Relaxed structures from a DFT study of As on Ga's site in ZnInGaO4 (R3m)

They can include metastable forms and reference structures, such as a clean host or a free molecule. Learned potentials proposed many of the starting structures, and made any amorphous part.

A periodic cell (AsGa8In9O36Zn9, charge +2), relaxed in r2SCAN:
63
Lattice="-4.966 -8.6013 0 4.966 -8.6013 0 -1.6553 -4.7785 8.5883" pbc="T T T"
Zn -0.009 -5.733 0.002
O -3.309 -9.562 0.549
O 1.653 -6.693 0.544
O 0.024 -15.282 0.58
O -1.633 -12.416 0.577
O 0.001 -9.588 0.578
O 3.31 -9.587 0.581
O -1.682 -6.682 0.596
O -0.026 -3.809 0.595
O 1.652 -12.426 0.686
O 0.003 -17.205 2.509
Ga -0.038 -15.302 2.52
O -1.665 -14.345 2.501
O 1.658 -14.194 2.522
Ga -1.681 -12.456 2.526
As 1.654 -12.424 2.531
O -3.306 -11.475 2.507
O 0.121 -11.541 2.51
O 3.188 -11.542 2.52
Ga -3.303 -9.562 2.513
Ga 0.013 -9.521 2.526
Ga 3.3 -9.52 2.521
O -1.648 -8.603 2.507
O 1.657 -8.589 2.503
Ga -1.612 -6.703 2.536
Ga 1.656 -6.691 2.519
O 0.014 -5.744 2.513
Ga 0.031 -3.855 2.535
O -1.657 -18.197 4.444
O 0.03 -15.272 4.444
O 1.653 -12.425 4.354
O -3.309 -15.293 4.475
O -4.994 -12.408 4.46
O -1.622 -12.406 4.453
O -3.305 -9.562 4.46
O -0.001 -9.598 4.453
O -1.684 -6.676 4.461
In 0.006 -17.206 5.491
In -1.654 -14.332 5.527
In -3.309 -11.461 5.531
In -1.661 -8.608 5.532
In 1.652 -8.605 5.526
In 0 -5.735 5.549
In 1.653 -14.364 5.584
In -0.028 -11.454 5.603
In 3.333 -11.455 5.584
O -1.634 -16.26 6.583
O -3.306 -13.365 6.598
O 0.018 -13.375 6.596
O -4.958 -10.484 6.612
O -1.677 -10.5 6.626
O 1.659 -10.532 6.595
O -3.332 -7.668 6.612
O -0.011 -7.658 6.597
O -1.685 -4.762 6.599
Zn -1.696 -16.229 8.52
Zn -4.96 -10.55 8.541
Zn -3.284 -7.637 8.541
Zn -3.311 -13.38 8.572
Zn -0.001 -13.383 8.579
Zn 1.654 -10.517 8.579
Zn -0.006 -7.652 8.571
Zn -1.651 -4.786 8.585

A periodic cell (AsGa8In9O36Zn9), relaxed in r2SCAN:
63
Lattice="-4.966 -8.6013 0 4.966 -8.6013 0 -1.6553 -4.7785 8.5883" pbc="T T T"
Zn -4.956 -8.592 0.005
O 1.649 -12.41 0.446
O -1.671 -12.422 0.542
O -0.002 -9.532 0.544
O -1.65 -6.677 0.547
O 1.662 -6.682 0.548
O 0.006 -3.82 0.544
O 0.009 -15.276 0.556
O -3.298 -9.551 0.556
O 3.316 -9.553 0.554
O 0.005 -17.189 2.5
Ga -0.008 -15.29 2.525
O 1.674 -14.366 2.496
O -1.656 -14.329 2.503
Ga -1.699 -12.423 2.519
As 1.635 -12.392 2.508
O -3.32 -11.455 2.513
O -0.125 -11.393 2.489
O 3.385 -11.444 2.498
Ga -3.306 -9.546 2.52
Ga -0.015 -9.51 2.52
Ga 3.322 -9.53 2.524
O -1.66 -8.579 2.515
O 1.659 -8.592 2.498
Ga -1.63 -6.69 2.522
Ga 1.663 -6.687 2.518
O 0.016 -5.734 2.496
Ga 0.032 -3.832 2.519
O -1.654 -18.157 4.471
O -3.308 -15.284 4.468
O 0.012 -15.276 4.472
O -4.97 -12.428 4.475
O -1.652 -12.424 4.478
O 1.659 -12.417 4.532
O -3.311 -9.546 4.468
O 0.01 -9.549 4.476
O -1.653 -6.666 4.474
In 0 -17.193 5.545
In -1.655 -14.324 5.541
In -3.309 -11.462 5.528
In -1.651 -8.589 5.527
In 1.655 -8.592 5.543
In 0.002 -5.726 5.55
In 1.661 -14.333 5.582
In -0.014 -11.453 5.577
In 3.322 -11.457 5.573
O -1.661 -16.232 6.592
O -3.313 -13.368 6.601
O -0.006 -13.374 6.617
O -4.957 -10.506 6.593
O -1.667 -10.495 6.603
O 1.656 -10.497 6.613
O -3.304 -7.642 6.595
O -0.003 -7.634 6.599
O -1.647 -4.77 6.629
Zn -4.96 -10.527 8.547
Zn -3.306 -19.105 8.577
Zn -1.698 -16.214 8.555
Zn -3.31 -13.362 8.562
Zn 0.005 -13.373 8.582
Zn -1.648 -10.506 8.569
Zn -3.283 -7.628 8.553
Zn -0.003 -7.633 8.561

A periodic cell (AsGa8In9O36Zn9, charge +1, atomic moments summing to 0.8 μB), relaxed in r2SCAN:
63
Lattice="-4.966 -8.6013 0 4.966 -8.6013 0 -1.6553 -4.7785 8.5883" pbc="T T T"
O -3.302 -9.562 0.548
O 1.663 -6.695 0.543
O 0.028 -15.283 0.566
O -1.632 -12.418 0.563
O 1.663 -12.425 0.616
O 0.007 -9.579 0.563
O 3.319 -9.584 0.567
O -1.665 -6.685 0.574
O -0.006 -3.817 0.574
O 0.006 -17.2 2.508
Ga -0.015 -15.295 2.518
O -1.655 -14.339 2.5
O 1.671 -14.255 2.514
Ga -1.668 -12.439 2.523
As 1.659 -12.417 2.525
O -3.303 -11.473 2.509
O 0.059 -11.501 2.507
O 3.26 -11.515 2.517
Ga -3.302 -9.56 2.51
Ga 0.008 -9.535 2.522
Ga 3.312 -9.537 2.518
O -1.646 -8.6 2.506
O 1.662 -8.597 2.5
Ga -1.621 -6.699 2.528
Ga 1.664 -6.693 2.516
O 0.018 -5.742 2.504
Ga 0.03 -3.845 2.529
O 1.655 -12.419 4.413
O -1.657 -18.187 4.453
O -3.305 -15.293 4.469
O 0.027 -15.267 4.453
O -4.981 -12.418 4.469
O -1.625 -12.412 4.465
O -3.302 -9.56 4.457
O 0.006 -9.584 4.463
O -1.667 -6.674 4.467
In 0.005 -17.198 5.501
In -1.653 -14.331 5.538
In -3.304 -11.465 5.537
In -1.654 -8.604 5.535
In 1.657 -8.603 5.538
In 1.661 -14.346 5.585
In -0.015 -11.454 5.606
In 3.327 -11.459 5.585
In 0.007 -5.735 5.554
O -1.637 -16.254 6.583
O -3.303 -13.37 6.604
O 0.01 -13.38 6.608
O -4.951 -10.486 6.6
O -1.672 -10.499 6.62
O 1.665 -10.516 6.609
O -3.322 -7.663 6.601
O -0.003 -7.653 6.603
O -1.662 -4.769 6.612
Zn -1.678 -16.234 8.527
Zn -4.951 -10.542 8.539
Zn -3.271 -7.641 8.541
Zn -3.304 -19.115 8.583
Zn -6.611 -13.384 8.587
Zn -3.303 -13.381 8.575
Zn 0.006 -13.386 8.583
Zn -1.653 -10.514 8.585
Zn 0.007 -7.651 8.573

A periodic cell (AsGa24In25O100Zn25, charge +2), relaxed in r2SCAN:
175
Lattice="-8.2766 -4.7785 8.5883 0 9.557 8.5883 -8.2766 4.7785 -8.5883" pbc="T T T"
Ga -9.932 3.823 -6.07
Ga -6.622 3.823 -6.071
O -8.276 4.778 -6.069
Ga -8.277 6.689 -6.07
O -9.936 3.821 -4.115
O -6.619 3.821 -4.115
O -8.278 6.694 -4.115
In -8.277 4.779 -3.084
In -13.247 1.91 -3.038
In -9.939 1.912 -3.048
In -6.617 1.912 -3.049
In -3.309 1.91 -3.038
In -11.592 4.773 -3.049
In -4.964 4.774 -3.049
In -9.93 7.651 -3.049
In -6.625 7.651 -3.048
In -8.278 10.517 -3.038
O -11.581 2.872 -1.969
O -8.278 2.885 -1.977
O -4.975 2.872 -1.97
O -9.918 5.726 -1.977
O -6.637 5.726 -1.977
O -8.278 8.593 -1.97
Zn -8.276 2.827 -0.054
Zn -9.971 5.757 -0.055
Zn -6.587 5.754 -0.054
Zn -11.594 2.864 -0.009
Zn -4.959 2.863 -0.011
Zn -8.277 8.609 -0.009
O -13.24 1.914 0.557
O -9.908 1.931 0.593
O -6.646 1.93 0.592
O -3.314 1.913 0.557
O -11.559 4.791 0.592
O -4.995 4.79 0.592
O -9.928 7.616 0.592
O -6.627 7.616 0.593
O -8.277 10.509 0.557
O -8.275 4.778 0.682
Ga -11.591 -0.961 2.523
Ga -8.277 -0.963 2.524
Ga -4.963 -0.961 2.524
O -13.243 -0.004 2.512
O -9.932 0.002 2.506
O -6.621 0.002 2.506
O -3.31 -0.004 2.513
Ga -13.268 1.897 2.524
Ga -9.983 1.892 2.536
Ga -6.57 1.892 2.536
Ga -3.285 1.896 2.524
O -14.901 2.868 2.511
O -11.609 2.855 2.511
O -4.945 2.854 2.51
O -1.652 2.868 2.513
O -8.276 3.012 2.515
Ga -11.628 4.744 2.537
Ga -4.924 4.743 2.536
Ga -14.904 4.778 2.524
As -8.276 4.778 2.535
Ga -1.649 4.778 2.524
O -13.239 5.732 2.505
O -9.807 5.662 2.513
O -6.747 5.661 2.515
O -3.313 5.732 2.506
Ga -13.248 7.649 2.523
Ga -3.305 7.648 2.524
Ga -9.922 7.699 2.537
Ga -6.631 7.699 2.536
O -11.584 8.599 2.505
O -8.277 8.626 2.511
O -4.968 8.599 2.506
Ga -11.589 10.518 2.524
Ga -8.277 10.542 2.524
Ga -4.964 10.518 2.523
O -9.935 11.471 2.511
O -6.619 11.471 2.512
O -8.278 4.779 4.355
O -11.587 -0.954 4.475
O -8.278 -0.953 4.472
O -4.968 -0.954 4.475
O -13.243 1.912 4.479
O -9.906 1.931 4.456
O -6.65 1.93 4.455
O -3.312 1.912 4.479
O -14.897 4.78 4.475
O -11.558 4.793 4.456
O -4.997 4.793 4.455
O -1.658 4.779 4.475
O -13.241 7.644 4.471
O -9.931 7.612 4.456
O -6.625 7.612 4.456
O -3.314 7.645 4.472
O -11.588 10.511 4.475
O -8.278 10.513 4.479
O -4.968 10.511 4.475
In -8.277 -2.875 5.544
In -9.932 -0.013 5.548
In -6.623 -0.013 5.549
In -11.589 2.867 5.546
In -4.965 2.866 5.547
In -13.254 5.742 5.548
In -3.301 5.742 5.549
In -14.906 8.606 5.543
In -11.6 8.607 5.548
In -8.278 8.602 5.546
In -4.956 8.607 5.548
In -1.649 8.605 5.544
In -8.278 2.835 5.591
In -9.962 5.751 5.593
In -6.595 5.751 5.591
O -9.932 -1.915 6.606
O -6.623 -1.914 6.606
O -8.278 0.941 6.615
O -11.583 0.963 6.604
O -4.972 0.962 6.605
O -13.235 3.825 6.604
O -9.907 3.839 6.587
O -6.649 3.838 6.586
O -3.32 3.824 6.605
O -14.902 6.692 6.605
O -11.602 6.698 6.615
O -8.278 6.66 6.586
O -4.955 6.698 6.615
O -1.655 6.692 6.606
O -9.931 9.549 6.604
O -6.626 9.549 6.604
O -13.247 9.559 6.605
O -3.309 9.558 6.606
Zn -9.928 -1.916 8.573
Zn -6.625 -1.916 8.574
Zn -8.277 0.943 8.59
Zn -11.583 0.956 8.576
Zn -4.971 0.955 8.577
Zn -13.241 3.827 8.576
Zn -9.932 3.823 8.581
Zn -6.623 3.824 8.58
Zn -3.313 3.827 8.577
Zn -14.902 6.696 8.573
Zn -11.601 6.697 8.591
Zn -8.277 6.689 8.581
Zn -4.955 6.697 8.59
Zn -1.653 6.696 8.574
Zn -13.25 9.557 8.573
Zn -9.935 9.553 8.576
Zn -6.619 9.552 8.575
Zn -3.305 9.556 8.573
O -8.277 -2.869 9.142
O -9.942 -0.004 9.144
O -6.613 -0.004 9.144
O -11.592 2.865 9.138
O -8.277 2.863 9.127
O -4.963 2.865 9.137
O -13.253 5.729 9.143
O -9.937 5.737 9.126
O -6.619 5.736 9.127
O -3.303 5.729 9.144
O -14.901 8.603 9.142
O -11.588 8.612 9.143
O -8.277 8.606 9.138
O -4.967 8.612 9.144
O -1.654 8.603 9.142
O -8.276 0.955 11.087
Ga -8.277 2.867 11.107
O -9.932 3.822 11.08
O -6.621 3.822 11.08
Ga -9.932 5.734 11.107
Ga -6.622 5.734 11.107
O -11.588 6.69 11.086
O -8.276 6.689 11.08
O -4.965 6.69 11.087
O -8.278 2.864 13.056
O -9.936 5.736 13.056
O -6.619 5.736 13.056
O -8.278 4.779 15.192
Zn -8.277 4.779 17.159

A periodic cell (AsGa24In25O100Zn25), relaxed in r2SCAN:
175
Lattice="-8.2766 -4.7785 8.5883 0 9.557 8.5883 -8.2766 4.7785 -8.5883" pbc="T T T"
Ga -9.929 3.824 -6.062
Ga -6.623 3.823 -6.063
O -8.276 4.777 -6.081
Ga -8.277 6.685 -6.062
O -9.931 3.827 -4.113
O -6.625 3.824 -4.114
O -8.28 6.686 -4.112
In -13.244 1.913 -3.036
In -9.936 1.912 -3.046
In -6.621 1.91 -3.047
In -3.311 1.911 -3.038
In -11.59 4.778 -3.039
In -8.279 4.779 -3.027
In -4.965 4.777 -3.046
In -9.933 7.646 -3.038
In -6.625 7.646 -3.043
In -8.279 10.511 -3.035
O -11.589 2.866 -1.981
O -8.277 2.854 -1.994
O -4.966 2.866 -1.983
O -9.943 5.739 -1.983
O -6.611 5.738 -1.992
O -8.277 8.602 -1.98
Zn -8.274 2.835 -0.036
Zn -11.594 2.864 -0.015
Zn -4.96 2.862 -0.016
Zn -6.585 5.746 -0.032
Zn -9.977 5.757 -0.017
Zn -8.278 8.606 -0.014
O -8.277 4.78 0.439
O -11.615 4.769 0.547
O -9.937 7.668 0.548
O -13.248 1.908 0.555
O -9.937 1.911 0.557
O -6.614 1.906 0.555
O -3.305 1.907 0.555
O -4.95 4.77 0.552
O -6.623 7.65 0.556
O -8.277 10.518 0.555
Ga -11.592 -0.959 2.525
Ga -8.277 -0.955 2.527
Ga -4.96 -0.959 2.527
O -13.244 -0.002 2.508
O -9.94 -0.01 2.509
O -6.613 -0.015 2.511
O -3.308 -0.003 2.509
Ga -13.248 1.907 2.525
Ga -9.951 1.893 2.529
Ga -6.596 1.885 2.53
Ga -3.303 1.906 2.526
O -8.266 2.803 2.501
O -14.901 2.865 2.509
O -11.596 2.866 2.506
O -4.956 2.861 2.507
O -1.652 2.865 2.509
Ga -14.915 4.774 2.527
Ga -11.651 4.777 2.528
As -8.287 4.795 2.506
Ga -4.916 4.769 2.531
Ga -1.646 4.774 2.527
O -13.282 5.739 2.512
O -3.285 5.736 2.512
O -10.078 5.809 2.497
O -6.528 5.766 2.502
Ga -13.247 7.648 2.529
Ga -3.311 7.646 2.528
Ga -9.961 7.692 2.527
Ga -6.61 7.672 2.529
O -11.609 8.63 2.512
O -8.28 8.604 2.506
O -4.958 8.616 2.51
Ga -11.592 10.528 2.526
Ga -8.277 10.516 2.524
Ga -4.965 10.52 2.525
O -9.932 11.471 2.509
O -6.621 11.47 2.508
O -11.589 -0.957 4.475
O -8.278 -0.953 4.476
O -4.965 -0.955 4.478
O -13.244 1.912 4.473
O -9.93 1.919 4.479
O -6.624 1.914 4.483
O -3.312 1.911 4.475
O -14.907 4.776 4.478
O -11.602 4.774 4.488
O -8.277 4.778 4.547
O -4.963 4.776 4.486
O -1.653 4.775 4.479
O -13.244 7.646 4.478
O -6.627 7.643 4.481
O -3.314 7.645 4.477
O -9.935 7.656 4.486
O -11.591 10.52 4.477
O -8.279 10.51 4.472
O -4.966 10.515 4.475
In -8.278 -2.867 5.549
In -9.935 0 5.546
In -6.62 -0.001 5.548
In -14.901 8.602 5.549
In -4.968 8.604 5.548
In -1.656 8.602 5.549
In -11.594 2.867 5.554
In -8.278 2.856 5.592
In -4.964 2.866 5.556
In -13.252 5.733 5.553
In -9.95 5.743 5.581
In -6.611 5.741 5.589
In -3.308 5.733 5.551
In -11.591 8.608 5.552
In -8.28 8.605 5.555
O -9.932 -1.912 6.606
O -6.624 -1.912 6.608
O -8.279 0.945 6.616
O -11.587 0.954 6.607
O -4.97 0.954 6.61
O -13.252 3.822 6.614
O -9.947 3.82 6.626
O -6.612 3.817 6.629
O -3.31 3.825 6.612
O -14.903 6.693 6.609
O -11.6 6.697 6.617
O -8.281 6.701 6.625
O -4.958 6.697 6.617
O -1.655 6.693 6.609
O -13.248 9.558 6.609
O -9.937 9.564 6.613
O -6.62 9.558 6.608
O -3.31 9.556 6.607
Zn -9.93 -1.914 8.574
Zn -6.624 -1.914 8.575
Zn -11.578 0.956 8.574
Zn -8.281 0.955 8.584
Zn -4.984 0.957 8.577
Zn -13.243 3.828 8.579
Zn -9.938 3.823 8.591
Zn -6.621 3.824 8.594
Zn -3.32 3.836 8.578
Zn -14.9 6.693 8.576
Zn -11.591 6.692 8.584
Zn -8.279 6.695 8.589
Zn -4.967 6.695 8.584
Zn -1.655 6.693 8.576
Zn -13.246 9.556 8.576
Zn -9.936 9.555 8.578
Zn -6.619 9.552 8.575
Zn -3.308 9.556 8.575
O -8.277 -2.87 9.143
O -9.93 -0.006 9.144
O -6.634 -0.007 9.143
O -11.593 2.864 9.149
O -8.28 2.866 9.146
O -4.965 2.866 9.149
O -13.246 5.739 9.143
O -9.935 5.737 9.146
O -6.622 5.738 9.146
O -3.312 5.747 9.143
O -14.9 8.602 9.143
O -11.592 8.603 9.143
O -8.277 8.608 9.148
O -4.962 8.604 9.144
O -1.654 8.603 9.143
O -8.28 0.958 11.096
Ga -8.279 2.868 11.115
O -9.933 3.824 11.095
O -6.625 3.825 11.095
Ga -9.933 5.735 11.115
Ga -6.623 5.736 11.115
O -11.587 6.691 11.095
O -8.278 6.691 11.095
O -4.97 6.693 11.096
O -8.279 2.866 13.064
O -9.934 5.735 13.064
O -6.623 5.736 13.064
O -8.278 4.779 15.196
Zn -8.277 4.779 17.164

A periodic cell (AsGa8In9O36Zn9, charge +2), relaxed in HSE06:
63
Lattice="-4.966 -8.6013 0 4.966 -8.6013 0 -1.6553 -4.7785 8.5883" pbc="T T T"
O 1.654 -6.692 0.546
O 0.02 -15.28 0.59
O -1.633 -12.415 0.586
O -3.313 -9.558 0.556
O 0.002 -9.585 0.586
O 3.309 -9.584 0.59
O -1.678 -6.682 0.602
O -0.021 -3.811 0.602
O 1.655 -12.427 0.697
O -0.001 -17.204 2.514
Ga -0.044 -15.302 2.526
O -1.67 -14.346 2.51
O 1.658 -14.181 2.521
Ga -1.682 -12.46 2.529
As 1.655 -12.426 2.533
O 3.176 -11.551 2.521
O -3.305 -11.476 2.514
O 0.136 -11.549 2.516
Ga -3.306 -9.562 2.517
Ga 0.016 -9.519 2.529
Ga 3.296 -9.517 2.526
O -1.647 -8.605 2.514
O 1.656 -8.586 2.511
Ga -1.608 -6.704 2.537
Ga 1.656 -6.692 2.522
O 0.018 -5.747 2.518
Ga 0.034 -3.86 2.537
O 1.654 -12.426 4.347
O -1.657 -18.193 4.447
O 0.027 -15.276 4.447
O -3.309 -15.294 4.481
O -4.991 -12.41 4.459
O -1.625 -12.41 4.453
O -3.307 -9.562 4.466
O 0 -9.594 4.453
O -1.682 -6.679 4.459
In 0.005 -17.207 5.497
In -1.656 -14.333 5.525
In -3.309 -11.464 5.528
In -1.66 -8.608 5.528
In 1.651 -8.604 5.525
In 0 -5.736 5.545
In 1.653 -14.362 5.571
In -0.026 -11.455 5.587
In 3.331 -11.457 5.571
O -1.637 -16.259 6.579
O -3.308 -13.366 6.59
O 0.018 -13.374 6.58
O -4.962 -10.492 6.604
O -1.673 -10.504 6.609
O 1.659 -10.532 6.58
O -3.327 -7.662 6.604
O -0.012 -7.657 6.59
O -1.684 -4.763 6.585
Zn -1.694 -16.228 8.524
Zn -4.961 -10.553 8.544
Zn -3.277 -7.634 8.545
Zn -3.315 -13.38 8.573
Zn -0.002 -13.38 8.572
Zn -1.663 -10.511 8.582
Zn 1.652 -10.515 8.573
Zn -0.004 -7.646 8.573
Zn -1.654 -4.782 8.581

A periodic cell (AsGa8In9O36Zn9), relaxed in HSE06:
63
Lattice="-4.966 -8.6013 0 4.966 -8.6013 0 -1.6553 -4.7785 8.5883" pbc="T T T"
Zn -4.961 -8.592 0
O 1.651 -12.412 0.438
O -1.673 -12.424 0.541
O -0.004 -9.531 0.545
O -1.648 -6.679 0.549
O 0.008 -3.824 0.546
O 0.005 -15.277 0.557
O -3.304 -9.551 0.562
O 3.311 -9.551 0.556
O 1.66 -6.684 0.552
O 0.003 -17.187 2.506
Ga -0.007 -15.29 2.524
O 1.676 -14.378 2.502
O -1.655 -14.326 2.509
Ga -1.7 -12.416 2.518
As 1.639 -12.393 2.499
O -3.321 -11.455 2.522
O -0.142 -11.382 2.495
O 3.397 -11.438 2.504
Ga -3.309 -9.546 2.522
Ga -0.021 -9.51 2.519
Ga 3.323 -9.531 2.524
O -1.663 -8.576 2.524
O 1.657 -8.594 2.506
Ga -1.629 -6.69 2.522
Ga 1.665 -6.687 2.518
O 0.017 -5.732 2.504
Ga 0.032 -3.828 2.521
O -1.652 -18.153 4.473
O -3.307 -15.285 4.468
O 0.01 -15.276 4.472
O -4.966 -12.43 4.479
O -1.653 -12.427 4.481
O 1.663 -12.42 4.54
O -3.311 -9.547 4.47
O 0.011 -9.543 4.479
O -1.647 -6.668 4.478
In 0.001 -17.189 5.548
In -1.655 -14.328 5.545
In -3.308 -11.464 5.532
In -1.651 -8.59 5.531
In 1.657 -8.591 5.545
In 1.66 -14.333 5.582
In -0.007 -11.454 5.575
In 3.322 -11.459 5.574
In 0.007 -5.726 5.552
O -1.662 -16.233 6.584
O -3.311 -13.369 6.595
O -0.008 -13.374 6.604
O -4.958 -10.506 6.582
O -1.662 -10.499 6.59
O 1.658 -10.494 6.601
O -3.3 -7.639 6.585
O -0.002 -7.633 6.592
O -1.644 -4.773 6.617
Zn -4.96 -10.527 8.547
Zn -1.696 -16.215 8.556
Zn -3.314 -13.365 8.563
Zn 0 -13.373 8.575
Zn -1.649 -10.508 8.565
Zn 1.656 -10.504 8.572
Zn -3.282 -7.629 8.552
Zn -0.005 -7.634 8.561

A periodic cell (AsGa8In9O36Zn9, charge +1, net moment 1 μB), relaxed in HSE06:
63
Lattice="-4.966 -8.6013 0 4.966 -8.6013 0 -1.6553 -4.7785 8.5883" pbc="T T T"
O 1.662 -6.692 0.549
O 0.023 -15.283 0.575
O -1.639 -12.417 0.566
O 1.658 -12.422 0.613
O -3.305 -9.559 0.558
O 0.004 -9.573 0.568
O 3.317 -9.578 0.575
O -1.663 -6.685 0.578
O -0.006 -3.816 0.577
O 0.005 -17.201 2.515
Ga -0.022 -15.297 2.524
O -1.659 -14.34 2.506
O 1.672 -14.261 2.517
Ga -1.675 -12.442 2.525
As 1.655 -12.42 2.523
O -3.305 -11.473 2.513
O 0.051 -11.496 2.511
O 3.262 -11.514 2.518
Ga -3.3 -9.559 2.518
Ga 0.009 -9.527 2.525
Ga 3.309 -9.53 2.524
O -1.645 -8.598 2.512
O 1.661 -8.592 2.506
Ga -1.614 -6.7 2.531
Ga 1.664 -6.692 2.521
O 0.021 -5.743 2.509
Ga 0.034 -3.848 2.531
O 1.663 -12.424 4.415
O -1.651 -18.183 4.457
O -3.302 -15.292 4.476
O 0.026 -15.28 4.457
O -4.974 -12.42 4.469
O -1.63 -12.417 4.466
O -3.3 -9.56 4.465
O 0.009 -9.58 4.465
O -1.663 -6.679 4.469
In 0.011 -17.207 5.51
In -1.647 -14.331 5.535
In -3.302 -11.465 5.533
In -1.65 -8.605 5.532
In 1.658 -8.604 5.533
In 1.661 -14.356 5.578
In -0.017 -11.457 5.59
In 3.337 -11.458 5.579
In 0.006 -5.734 5.55
O -1.639 -16.252 6.576
O -3.303 -13.372 6.592
O 0.018 -13.377 6.594
O -4.952 -10.497 6.597
O -1.664 -10.503 6.607
O 1.664 -10.524 6.593
O -3.314 -7.659 6.595
O 0 -7.65 6.591
O -1.667 -4.768 6.6
Zn -1.685 -16.228 8.527
Zn -4.954 -10.545 8.543
Zn -3.273 -7.637 8.541
Zn -6.614 -13.382 8.585
Zn -3.308 -13.379 8.572
Zn 0.003 -13.382 8.578
Zn -1.654 -10.512 8.58
Zn 1.66 -10.512 8.577
Zn 0.003 -7.645 8.57

A periodic cell (AsGa8In9O36Zn9, charge +2), relaxed in DD-RSH-CAM:
63
Lattice="-4.966 -8.6013 0 4.966 -8.6013 0 -1.6553 -4.7785 8.5883" pbc="T T T"
O 0.022 -15.28 0.6
O -1.632 -12.415 0.596
O -3.313 -9.558 0.569
O 0.003 -9.585 0.596
O 3.309 -9.585 0.599
O -1.679 -6.681 0.611
O 1.653 -6.691 0.558
O -0.021 -3.811 0.611
O 1.657 -12.428 0.716
O -0.003 -17.203 2.518
Ga -0.044 -15.3 2.528
O -1.669 -14.346 2.511
O 1.658 -14.172 2.521
Ga -1.68 -12.46 2.531
As 1.656 -12.428 2.532
O 0.146 -11.555 2.517
O 3.166 -11.556 2.52
O -3.305 -11.479 2.518
Ga -3.306 -9.562 2.522
Ga 0.016 -9.521 2.531
Ga 3.294 -9.518 2.528
O -1.646 -8.604 2.518
O 1.655 -8.587 2.512
Ga -1.608 -6.702 2.538
Ga 1.656 -6.692 2.524
O 0.017 -5.746 2.517
Ga 0.032 -3.86 2.539
O 1.652 -12.424 4.327
O -1.656 -18.191 4.445
O 0.026 -15.278 4.446
O -3.309 -15.295 4.478
O -4.99 -12.41 4.457
O -1.625 -12.411 4.451
O -3.308 -9.561 4.467
O 0.001 -9.593 4.451
O -1.681 -6.681 4.457
In 0.002 -17.207 5.5
In -1.657 -14.332 5.523
In -3.306 -11.465 5.529
In -1.657 -8.61 5.529
In 1.651 -8.605 5.524
In 0.001 -5.737 5.541
In 1.653 -14.358 5.565
In -0.026 -11.454 5.583
In 3.328 -11.456 5.566
O -1.641 -16.256 6.57
O -3.31 -13.368 6.579
O 0.019 -13.373 6.567
O -4.964 -10.496 6.592
O -1.67 -10.505 6.597
O 1.658 -10.534 6.568
O -3.326 -7.657 6.592
O -0.011 -7.654 6.579
O -1.685 -4.762 6.573
Zn -1.694 -16.227 8.528
Zn -4.961 -10.554 8.544
Zn -3.276 -7.634 8.545
Zn -3.315 -13.381 8.578
Zn -0.001 -13.379 8.576
Zn -1.663 -10.511 8.585
Zn 1.652 -10.515 8.577
Zn -0.004 -7.645 8.578
Zn -1.653 -4.783 8.584

A periodic cell (AsGa8In9O36Zn9), relaxed in DD-RSH-CAM:
63
Lattice="-4.966 -8.6013 0 4.966 -8.6013 0 -1.6553 -4.7785 8.5883" pbc="T T T"
Zn -4.961 -8.592 0.004
O 1.653 -12.413 0.457
O 0.005 -15.277 0.567
O -1.673 -12.424 0.552
O -3.305 -9.551 0.573
O 3.311 -9.551 0.566
O -0.003 -9.531 0.555
O -1.648 -6.68 0.56
O 1.66 -6.684 0.562
O 0.008 -3.824 0.556
O 0.002 -17.187 2.505
Ga -0.007 -15.29 2.528
O 1.677 -14.376 2.502
O -1.656 -14.325 2.508
Ga -1.699 -12.414 2.522
As 1.641 -12.396 2.508
O -3.321 -11.456 2.521
O -0.141 -11.382 2.495
O 3.395 -11.439 2.503
Ga -3.309 -9.546 2.528
Ga -0.023 -9.512 2.524
Ga 3.324 -9.532 2.528
O -1.663 -8.576 2.523
O 1.657 -8.594 2.505
Ga -1.629 -6.69 2.527
Ga 1.664 -6.687 2.522
O 0.017 -5.731 2.503
Ga 0.032 -3.827 2.525
O -1.653 -18.152 4.473
O -3.307 -15.285 4.467
O 0.008 -15.276 4.472
O -4.965 -12.43 4.479
O -1.655 -12.428 4.482
O 1.664 -12.42 4.539
O -3.311 -9.547 4.471
O 0.01 -9.541 4.48
O -1.646 -6.669 4.478
In 0.001 -17.188 5.54
In -1.656 -14.328 5.536
In -3.308 -11.464 5.525
In -1.651 -8.59 5.524
In 1.656 -8.589 5.536
In 0.007 -5.726 5.544
In 1.66 -14.334 5.572
In -0.007 -11.453 5.565
In 3.323 -11.459 5.565
O -1.663 -16.232 6.574
O -3.311 -13.369 6.586
O -0.008 -13.374 6.593
O -4.959 -10.507 6.571
O -1.66 -10.5 6.58
O 1.658 -10.493 6.59
O -3.3 -7.637 6.575
O -0.002 -7.632 6.583
O -1.644 -4.773 6.606
Zn -4.959 -10.527 8.55
Zn -1.693 -16.217 8.559
Zn -3.314 -13.366 8.568
Zn 0 -13.373 8.578
Zn -1.649 -10.508 8.568
Zn 1.656 -10.504 8.575
Zn -3.282 -7.629 8.555
Zn -0.005 -7.634 8.566
